Computed properties of NbTiN (Pmn21)

NbTiN was built from HfTiN (Pmn21; itself made from Ti2N by substitution) by replacing Hf by Nb.

We optimised the atoms and lattice with plane-wave PBE in VASP, keeping the symmetry. For comparison we relaxed it with the machine-learned potential PET-OMAD-S.

Computing times, on virtual CPUs of a shared server
Method | k-points | One run
PBE (VASP) | 11×7×7 | 4.4 min on 1 CPU
r2SCAN (VASP) | 11×7×7 | 8.4 min on 2 CPUs
PET-OMAD-S | n/a | under 1 s on 1 CPU
One run is the wall time to compute the 6-atom cell from scratch, at fixed geometry with those k-points, plus any analysis of its bands, orbitals and charges, which differs between methods.

The density of states is a broadened average over interpolated bands, and can be 20% or more from the value at the Fermi level itself.

Orthorhombic, Pmn21 (No. 31), with a = 2.997 Å, b = 5.334 Å, c = 4.849 Å
N 2a (0, 0.761, 0.004)
Ti 2a (0, 0.090, 0.750)
Nb 2a (0, 0.410, 0.246)

Formation energy (eV/atom): PBE gives −1.145, PET-OMAD-S gives −1.295
Volume per atom (Å³): PBE gives 12.92, PET-OMAD-S gives 12.57
Bulk modulus (GPa): PET-OMAD-S gives 197
Density of states at E_F (states/eV per atom): PBE gives 0.41

It has no band gap in PBE, and the states at the Fermi level are mainly Ti d and Nb d.

At 0 K, PET-OMAD-S finds no imaginary vibration in a supercell of 48 atoms.